Trigonal In8P7As from first principles

This crystal was built from Ga8P7As (P3m1; itself made from GaP by substitution) by replacing Ga by In.

How was it computed?
r2SCAN: meta-GGA DFT (our DFT code), gave the structure
HSE06: hybrid DFT (VASP), at the r2SCAN geometry

Computing times, on virtual CPUs of a shared AMD EPYC server
Method | k-points | One run
r2SCAN (our DFT code) | 7×7×1 | 70 s on 1 CPU
r2SCAN+D4 (our DFT code) | 7×7×1 | 49 s on 1 CPU
rMS-RPBEl (VASP) | 7×7×1 | not given
HSEsol (our DFT code) | 4×4×1 | 78 s on 2 CPUs
HSE06 (VASP) | 4×4×1 | not given
One run is the wall time to compute the 16-atom cell from scratch, at fixed geometry with those k-points, plus any analysis of its bands, orbitals and charges, which differs between methods.

The formation energy's elemental references include orthorhombic P. For the thermal conductivity, force constants were fitted to randomly displaced supercells, with k-meshes of their own, for the phonons' Boltzmann equation with three-phonon, four-phonon and isotope scattering. The crystal is perfect, ordered and at its 0 K volume, and conduction and scattering by electrons are left out. With r2SCAN or PBEsol, half of about 90 measured crystals came within a fifth and nine in ten within a factor of 2, not counting the softest and most anharmonic, for which no value is given. A random alloy can conduct several times less than an ordered one, and tens of times less if its masses differ widely. A learned potential lacks long-range dipole forces, and is typically 10 to 25% from DFT.

Where are the atoms?
The crystal is trigonal (P3m1). Its primitive cell in POSCAR format:
In8P7As
1.0
4.1864 0 0
-2.0932 3.6255 0
0 0 27.4995
P In As
7 8 1
Direct
0.6667 0.3333 0.2178
0.3333 0.6667 0.0936
0.6667 0.3333 0.4662
0.3333 0.6667 0.342
0.6667 0.3333 0.7211
0.6667 0.3333 0.9694
0.3333 0.6667 0.8453
0.6667 0.3333 0.1245
0.3333 0.6667 0.0004
0.6667 0.3333 0.3729
0.3333 0.6667 0.2487
0.6667 0.3333 0.628
0.3333 0.6667 0.497
0.6667 0.3333 0.8762
0.3333 0.6667 0.752
0.3333 0.6667 0.593

What does the calculation predict?
Property | r2SCAN | HSE06
Band gap (eV) | 0.82 | 1.16
Formation energy (eV/atom) | −0.370 | n/a
Volume per atom (Å³) | 26.09 | n/a
Mean lattice thermal conductivity at 300 K (W/(m K)) | 38.0 | n/a

In r2SCAN the gap is direct; the valence edge is mainly As p and P p; the conduction edge is mainly In s and P s. Local-orbital LDA in the program CP2K disagrees on the band gap, giving 0.13 eV. OptB86b-vdW in the program VASP disagrees on the band gap, giving 0.28 eV.

What is known of its stability?
At 0 K, r2SCAN finds no imaginary vibration at the zone centre.